Relaxed structures from a DFT study of a vacancy on P's site in GaP (F-43m)

They can include metastable forms, forms that only their symmetry keeps from distorting, and reference structures, such as a clean host or a free molecule. Many lattices were held, and may come from another functional.

A supercell with the defect (32 Ga and 31 P atoms, charge +1), relaxed in r2SCAN:
63
Lattice="0 10.9335 0 -10.9335 0 0 0 0 10.9335" pbc="T T T"
Ga -10.922 0.011 0.011
Ga -5.461 0.001 0.001
Ga -8.21 2.722 0.01
Ga -2.739 2.731 0.001
Ga -10.931 5.473 0.001
Ga -8.201 8.194 0.001
P -4.1 1.367 1.367
P -6.853 4.08 1.378
P -1.348 4.081 1.354
P -9.567 6.834 1.367
P -4.1 6.833 1.366
P -6.853 9.586 1.355
P -1.347 9.587 1.378
Ga -8.21 0.01 2.722
Ga -2.739 0.001 2.731
Ga -10.928 2.728 2.728
Ga -5.461 2.732 2.732
Ga -8.201 5.473 2.731
Ga -2.728 5.461 2.742
Ga -10.932 8.194 2.732
Ga -5.473 8.206 2.741
P -6.853 1.378 4.08
P -1.348 1.354 4.081
P -9.554 4.081 4.081
P -4.101 4.098 4.099
P -6.835 6.832 4.098
P -1.365 6.834 4.099
P -9.578 9.586 4.08
P -4.099 9.568 4.098
Ga -10.931 0.001 5.473
Ga -8.202 2.731 5.473
Ga -2.728 2.742 5.461
Ga -5.465 5.469 5.469
Ga -0.008 5.461 5.461
Ga -8.192 8.206 5.46
Ga -2.735 8.198 5.469
Ga -5.473 10.925 5.46
P -9.567 1.367 6.834
P -4.1 1.366 6.834
P -6.835 4.098 6.833
P -1.365 4.098 6.834
P -9.567 6.833 6.834
P -4.1 6.833 6.833
P -6.835 9.568 6.834
P -1.365 9.568 6.833
Ga -8.201 0.001 8.194
Ga -10.932 2.732 8.195
Ga -5.473 2.741 8.206
Ga -8.192 5.46 8.207
Ga -2.735 5.469 8.198
Ga -5.465 8.198 8.198
Ga -0.008 8.207 8.207
Ga -2.727 10.925 8.207
P -6.853 1.355 9.586
P -1.347 1.378 9.587
P -9.578 4.08 9.587
P -4.099 4.098 9.568
P -6.835 6.834 9.568
P -1.365 6.832 9.568
P -9.555 9.586 9.586
P -4.101 9.568 9.568
Ga -5.473 5.46 10.925
Ga -2.727 8.206 10.925

A supercell with the defect (32 Ga and 31 P atoms, charge +1), relaxed in r2SCAN:
63
Lattice="0 10.9335 0 -10.9335 0 0 0 0 10.9335" pbc="T T T"
Ga -2.723 2.743 0.038
Ga -0.013 5.453 0.038
Ga -8.193 8.212 0.038
Ga -5.482 10.923 0.038
P -4.102 1.366 1.373
P -1.267 3.998 1.407
P -6.814 4.121 1.405
P -9.569 6.833 1.373
P -4.102 6.833 1.395
P -1.391 9.544 1.405
P -6.938 9.668 1.407
Ga -8.423 0.22 2.671
Ga -10.715 2.512 2.671
Ga -2.691 5.421 2.735
Ga -5.514 8.244 2.735
Ga -2.748 0.015 2.755
Ga -5.458 2.717 2.755
Ga -8.219 5.478 2.755
Ga -10.92 8.188 2.755
P -6.876 1.379 4.08
P -1.329 1.353 4.08
P -9.556 4.059 4.08
P -4.094 4.097 4.102
P -6.838 6.842 4.102
P -1.367 6.824 4.102
P -9.582 9.606 4.08
P -4.111 9.568 4.102
Ga -2.708 2.734 5.446
Ga -0.003 5.438 5.446
Ga -8.202 8.227 5.446
Ga -5.497 10.932 5.446
Ga -8.18 2.755 5.479
Ga -5.459 5.476 5.465
Ga -2.746 8.19 5.465
Ga -0.025 10.91 5.479
P -9.569 1.366 6.813
P -4.102 1.366 6.811
P -6.821 4.115 6.848
P -1.363 4.093 6.837
P -9.569 6.833 6.811
P -4.102 6.833 6.842
P -6.842 9.572 6.837
P -1.384 9.551 6.848
Ga -8.217 0.014 8.176
Ga -10.921 2.718 8.176
Ga -5.44 2.749 8.193
Ga -8.186 5.495 8.193
Ga -2.733 5.463 8.201
Ga -5.472 8.202 8.201
Ga -0.019 8.171 8.194
Ga -2.765 10.916 8.194
P -6.826 1.345 9.562
P -1.379 1.387 9.562
P -9.59 4.109 9.562
P -4.084 4.098 9.585
P -1.368 6.815 9.585
P -6.837 6.851 9.585
P -9.548 9.556 9.562
P -4.121 9.568 9.585
Ga -8.023 2.912 10.784
Ga -0.181 10.755 10.786
Ga -5.447 5.488 10.928
Ga -2.758 8.178 10.928

A supercell with the defect (108 Ga and 107 P atoms, charge +1), relaxed in r2SCAN:
215
Lattice="0 16.4002 0 -16.4002 0 0 0 0 16.4002" pbc="T T T"
Ga -10.988 5.412 0
Ga -8.215 8.185 0.001
Ga -5.452 10.948 0.001
Ga -2.678 13.722 0
Ga -16.189 0.211 0.071
Ga -13.873 2.527 0.07
P -12.402 3.998 1.341
P -1.384 4.118 1.333
P -12.283 15.017 1.333
P -1.262 15.138 1.337
P -9.565 1.364 1.363
P -4.101 1.37 1.364
P -6.836 4.1 1.364
P -15.036 6.835 1.363
P -9.599 6.801 1.358
P -4.104 6.837 1.359
P -12.3 9.564 1.364
P -6.833 9.567 1.358
P -1.367 9.57 1.364
P -15.031 12.3 1.364
P -9.563 12.296 1.359
P -4.067 12.333 1.357
P -6.83 15.034 1.364
Ga -8.195 0 2.728
Ga -10.939 2.742 2.703
Ga -5.472 2.734 2.728
Ga -13.658 5.462 2.703
Ga -8.208 5.466 2.727
Ga -2.751 5.484 2.745
Ga -10.934 8.192 2.727
Ga -5.471 8.205 2.733
Ga 0 8.206 2.728
Ga -13.666 10.929 2.728
Ga -8.196 10.929 2.733
Ga -2.732 10.942 2.727
Ga -10.916 13.649 2.745
Ga -5.458 13.668 2.727
Ga -0.009 13.674 2.703
Ga -2.726 16.391 2.703
Ga -0.147 2.882 2.851
Ga -13.519 16.253 2.851
P -1.367 1.348 4.1
P -12.299 1.387 4.098
P -6.833 1.367 4.096
P -15.013 4.101 4.098
P -9.578 4.096 4.088
P -4.106 4.101 4.098
P -12.305 6.822 4.088
P -6.839 6.833 4.094
P -1.368 6.839 4.097
P -15.034 9.567 4.096
P -9.567 9.561 4.094
P -4.099 9.573 4.094
P -12.299 12.295 4.098
P -6.827 12.301 4.094
P -1.361 12.312 4.088
P -15.052 15.033 4.1
P -9.561 15.032 4.097
P -4.088 15.039 4.088
Ga -16.391 0.009 5.491
Ga -5.462 0 5.457
Ga -13.676 2.724 5.492
Ga -8.205 2.733 5.456
Ga -2.746 2.75 5.477
Ga -10.935 5.466 5.459
Ga -5.475 5.471 5.468
Ga -0.018 5.478 5.476
Ga -13.667 8.195 5.456
Ga -8.201 8.199 5.466
Ga -2.738 8.208 5.467
Ga -10.929 10.925 5.467
Ga -5.466 10.935 5.466
Ga 0 10.939 5.457
Ga -13.65 13.654 5.477
Ga -8.192 13.662 5.467
Ga -2.733 13.668 5.459
Ga -10.922 16.383 5.476
P -9.567 1.369 6.831
P -4.1 1.364 6.832
P -12.301 4.099 6.83
P -6.841 4.099 6.828
P -1.369 4.102 6.838
P -15.031 6.833 6.831
P -9.571 6.83 6.83
P -4.103 6.837 6.83
P -12.301 9.559 6.828
P -6.834 9.567 6.831
P -1.366 9.574 6.828
P -15.036 12.3 6.832
P -9.564 12.297 6.83
P -4.097 12.304 6.83
P -12.299 15.032 6.838
P -6.826 15.035 6.828
P -1.366 15.034 6.83
P -15.034 1.366 6.853
Ga -2.732 0.001 8.201
Ga -10.936 2.732 8.202
Ga -5.474 2.736 8.199
Ga -0.006 2.739 8.214
Ga -13.668 5.465 8.202
Ga -8.204 5.465 8.201
Ga -2.741 5.474 8.204
Ga -10.935 8.196 8.201
Ga -5.469 8.202 8.201
Ga -0.004 8.207 8.199
Ga -13.664 10.926 8.199
Ga -8.198 10.931 8.201
Ga -2.733 10.937 8.201
Ga -10.926 13.659 8.204
Ga -5.463 13.668 8.201
Ga 0.001 13.668 8.201
Ga -13.661 16.395 8.214
Ga -8.193 16.397 8.199
P -12.298 1.367 9.569
P -6.834 1.367 9.574
P -1.369 1.367 9.569
P -15.034 4.102 9.569
P -9.571 4.098 9.568
P -4.107 4.101 9.565
P -12.303 6.829 9.568
P -6.837 6.833 9.565
P -1.368 6.84 9.565
P -15.033 9.566 9.574
P -9.567 9.563 9.565
P -4.1 9.57 9.565
P -12.299 12.293 9.565
P -6.83 12.3 9.565
P -1.364 12.304 9.568
P -15.034 15.031 9.569
P -9.56 15.032 9.565
P -4.096 15.036 9.568
Ga -16.396 0.004 10.935
Ga -10.927 -0.002 10.931
Ga -5.457 0.002 10.942
Ga -13.671 2.729 10.935
Ga -8.211 2.731 10.943
Ga -2.74 2.735 10.93
Ga -10.938 5.463 10.938
Ga -5.473 5.468 10.935
Ga -0.002 5.473 10.931
Ga -13.669 8.189 10.943
Ga -8.202 8.198 10.935
Ga -2.735 8.206 10.935
Ga -16.398 10.943 10.942
Ga -10.932 10.927 10.935
Ga -5.465 10.935 10.935
Ga -13.665 13.661 10.93
Ga -8.194 13.665 10.935
Ga -2.73 13.67 10.938
P -15.034 1.367 12.303
P -9.583 1.365 12.315
P -4.084 1.369 12.315
P -12.307 4.093 12.305
P -6.839 4.099 12.303
P -1.375 4.109 12.287
P -15.035 6.817 12.315
P -9.57 6.83 12.301
P -4.104 6.837 12.299
P -12.301 9.561 12.303
P -6.834 9.567 12.299
P -1.365 9.572 12.303
P -15.032 12.316 12.315
P -9.563 12.296 12.299
P -4.097 12.303 12.301
P -12.292 15.025 12.287
P -6.828 15.035 12.303
P -1.36 15.04 12.304
Ga -0.015 2.747 13.649
Ga -13.653 16.385 13.649
Ga -8.199 0.001 13.665
Ga -2.706 0.002 13.688
Ga -10.961 2.731 13.688
Ga -5.468 2.734 13.665
Ga -13.669 5.439 13.688
Ga -8.209 5.463 13.671
Ga -2.737 5.47 13.659
Ga -10.937 8.191 13.671
Ga -5.47 8.203 13.669
Ga 0.001 8.201 13.665
Ga -13.667 10.932 13.665
Ga -8.197 10.93 13.669
Ga -2.73 10.942 13.671
Ga -10.93 13.663 13.659
Ga -5.458 13.67 13.671
Ga 0.002 13.694 13.688
P -6.833 1.367 15.032
P -9.58 4.09 15.039
P -4.102 4.103 15.028
P -12.31 6.821 15.039
P -6.838 6.831 15.033
P -1.37 6.834 15.028
P -15.033 9.567 15.032
P -9.569 9.562 15.033
P -4.098 9.571 15.033
P -12.297 12.299 15.028
P -6.829 12.303 15.033
P -1.356 12.313 15.039
P -9.566 15.031 15.028
P -4.087 15.044 15.039
P -12.345 1.352 15.059
P -1.322 1.38 15.059
P -15.048 4.055 15.059
P -15.02 15.078 15.059
Ga -10.921 0.013 16.38
Ga -5.467 0.002 16.397
Ga -8.199 2.732 16.397
Ga -2.746 2.721 16.38
Ga -16.387 5.479 16.38
Ga -5.471 5.465 16.397
Ga -13.668 8.201 16.397
Ga -2.731 8.204 16.397
Ga -16.398 10.933 16.397
Ga -10.935 10.929 16.397
Ga -13.68 13.655 16.38
Ga -8.196 13.669 16.397

A supercell with the defect (32 Ga and 31 P atoms, charge +1), relaxed in HSE06 with r2SCAN's correction to the forces for the k-mesh:
63
Lattice="0 10.9251 0 -10.9251 0 0 0 0 10.9251" pbc="T T T"
Ga -5.512 5.413 0
Ga -2.682 8.243 0
Ga -10.688 0.238 0.057
Ga -8.432 2.493 0.057
P -6.939 3.986 1.317
P -1.39 4.122 1.324
P -4.096 6.829 1.333
P -6.803 9.535 1.325
P -1.253 9.672 1.319
P -4.096 1.366 1.358
P -9.559 6.829 1.358
Ga -5.479 2.742 2.689
Ga -8.183 5.447 2.689
Ga -2.756 5.486 2.735
Ga -5.439 8.169 2.735
Ga -0.012 8.208 2.689
Ga -2.717 10.913 2.689
Ga -0.2 2.929 2.902
Ga -7.996 10.725 2.902
P -1.38 1.343 4.106
P -6.814 1.389 4.104
P -9.536 4.111 4.104
P -4.116 4.095 4.076
P -6.83 6.809 4.076
P -1.364 6.848 4.076
P -9.583 9.545 4.106
P -4.077 9.561 4.076
Ga -10.91 0.015 5.49
Ga -8.21 2.715 5.489
Ga -2.765 2.747 5.471
Ga -5.466 5.459 5.461
Ga -0.017 5.495 5.47
Ga -8.178 8.16 5.471
Ga -2.728 8.197 5.461
Ga -5.431 10.908 5.47
P -6.833 4.092 6.824
P -1.383 4.114 6.81
P -4.096 6.829 6.818
P -6.811 9.542 6.81
P -1.36 9.565 6.825
P -9.559 1.366 6.851
P -4.096 1.366 6.852
P -9.559 6.829 6.852
Ga -2.703 0 8.216
Ga -5.491 2.731 8.215
Ga -0.026 2.757 8.181
Ga -8.194 5.434 8.215
Ga -2.742 5.473 8.196
Ga -5.452 8.183 8.196
Ga 0 8.222 8.216
Ga -8.168 10.899 8.181
P -6.869 1.353 9.577
P -1.323 1.38 9.578
P -9.571 4.056 9.578
P -4.106 4.095 9.556
P -6.83 6.819 9.556
P -1.363 6.839 9.557
P -9.545 9.602 9.578
P -4.087 9.562 9.557
Ga -5.451 0.017 10.902
Ga -2.744 2.714 10.902
Ga -10.908 5.474 10.901
Ga -8.211 8.181 10.902

A supercell with the defect (32 Ga and 31 P atoms, charge +1), relaxed in PBEsol with r2SCAN's correction to the forces for the k-mesh:
63
Lattice="0 10.9486 0 -10.9486 0 0 0 0 10.9486" pbc="T T T"
Ga -5.521 5.428 0
Ga -2.692 8.257 0
Ga -10.719 0.23 0.081
Ga -8.443 2.506 0.081
P -6.948 4.001 1.321
P -1.389 4.128 1.326
P -4.105 6.844 1.337
P -6.821 9.559 1.326
P -1.262 9.686 1.321
P -4.105 1.369 1.363
P -9.579 6.844 1.363
Ga -5.489 2.749 2.698
Ga -8.2 5.46 2.698
Ga -2.757 5.493 2.744
Ga -5.456 8.192 2.744
Ga -0.013 8.225 2.698
Ga -2.724 10.936 2.698
Ga -0.158 2.894 2.864
Ga -8.055 10.791 2.864
P -1.377 1.346 4.108
P -6.833 1.393 4.108
P -9.556 4.116 4.108
P -4.123 4.105 4.086
P -6.844 6.825 4.086
P -1.366 6.862 4.086
P -9.603 9.571 4.108
P -4.087 9.583 4.086
Ga -10.934 0.015 5.499
Ga -8.227 2.721 5.499
Ga -2.764 2.751 5.478
Ga -5.478 5.471 5.474
Ga -0.016 5.5 5.478
Ga -8.197 8.184 5.478
Ga -2.735 8.213 5.474
Ga -5.448 10.933 5.478
P -6.848 4.101 6.839
P -1.382 4.121 6.827
P -4.105 6.844 6.833
P -6.828 9.566 6.827
P -1.362 9.586 6.839
P -9.579 1.369 6.866
P -4.105 1.369 6.868
P -9.579 6.844 6.868
Ga -5.505 2.738 8.235
Ga -0.023 2.759 8.202
Ga -8.211 5.444 8.235
Ga -2.747 5.483 8.213
Ga -5.466 8.202 8.213
Ga -0.002 8.241 8.235
Ga -8.189 10.925 8.202
Ga -2.708 10.946 8.235
P -6.888 1.36 9.606
P -1.322 1.378 9.606
P -9.589 4.061 9.606
P -4.114 4.104 9.577
P -6.844 6.835 9.577
P -1.366 6.852 9.577
P -9.57 9.626 9.606
P -4.097 9.583 9.577
Ga -5.463 0.016 10.927
Ga -2.749 2.72 10.927
Ga -10.932 5.485 10.927
Ga -8.229 8.199 10.927
